Relaxed structures: Co2Pd

The amount of Ga in strained Co2Pd was varied, by putting it in place of one Co atom in cells of 27, 12 and 6 atoms. In each cell the atoms and the lattice normal to the strained plane relaxed.

Co2Pd (P-3m1), under -1% of biaxial strain in the (0001) plane ({111} on the underlying cubic axes), spin-polarized, relaxed in PBEsol (VASP):
{"group": "P-3m1", "cell": {"a": 2.562, "c": 6.245}, "sites": [["Co", "2d", "1/3", "2/3", 0.3495], ["Pd", "1a", 0, 0, 0]]}

Co2Pd (P-3m1), under -1% of biaxial strain in the (0001) plane ({111} on the underlying cubic axes), spin-polarized, relaxed in PW91 (GPAW):
{"group": "P-3m1", "cell": {"a": 2.562, "c": 6.431}, "sites": [["Co", "2d", "1/3", "2/3", 0.3497], ["Pd", "1a", 0, 0, 0]]}

Ga substituting for Co in Co2Pd (P-3m1), under -1% of biaxial strain in the (0001) plane ({111} on the underlying cubic axes), 5.56% Ga, spin-polarized, relaxed in PBEsol (VASP):
{"group": "R3m", "cell": {"a": 7.685, "c": 18.789}, "sites": [["Co", "3a", 0, 0, 0.338], ["Co", "3a", 0, 0, 0.673], ["Co", "9b", 0.2189, 0.4378, 0.7731], ["Co", "9b", 0.2211, 0.1106, 0.4388], ["Co", "9b", 0.2217, 0.1109, 0.7732], ["Co", "18c", 0.0088, 0.3344, 0.3387], ["Ga", "3a", 0, 0, 0.0025], ["Pd", "9b", 0.1094, 0.5547, 0.5559], ["Pd", "9b", 0.1109, 0.2219, 0.2212], ["Pd", "9b", 0.111, 0.2219, 0.5558]]}

Ga substituting for Co in Co2Pd (P-3m1), under -1% of biaxial strain in the (0001) plane ({111} on the underlying cubic axes), 12.5% Ga, spin-polarized, relaxed in PBEsol (VASP):
{"group": "P3m1", "cell": {"a": 5.123, "c": 6.297}, "sites": [["Co", "1b", "1/3", "2/3", 0.3509], ["Co", "3d", 0.3414, 0.1707, 0.3453], ["Co", "3d", 0.501, 0.002, 0.6492], ["Ga", "1a", 0, 0, 0.6607], ["Pd", "1c", "2/3", "1/3", 0.0002], ["Pd", "3d", 0.1674, 0.3348, 0.0016]]}

Ga substituting for Co in Co2Pd (P-3m1), under -1% of biaxial strain in the (0001) plane ({111} on the underlying cubic axes), 25% Ga, spin-polarized, relaxed in PBEsol (VASP):
6
Lattice="-1.2808 2.2185 0 -1.2808 -2.2185 0 0 0 12.6149" pbc="T T T"
Co -1.281 -0.739 2.132
Ga -1.281 0.739 4.123
Pd 0 0 6.328
Co -1.281 -0.739 8.543
Co -1.281 0.739 10.422
Pd 0 0 12.605

Ga substituting for Co in Co2Pd (P-3m1), under -1% of biaxial strain in the (0001) plane ({111} on the underlying cubic axes), 25% Ga, spin-polarized, relaxed in PW91 (GPAW):
6
Lattice="-1.2808 2.2185 0 -1.2808 -2.2185 0 0 0 13.0228" pbc="T T T"
Co -1.281 -0.739 2.192
Ga -1.281 0.739 4.262
Pd 0 0 6.542
Co -1.281 -0.739 8.823
Co -1.281 0.739 10.756
Pd 0 0 13.006
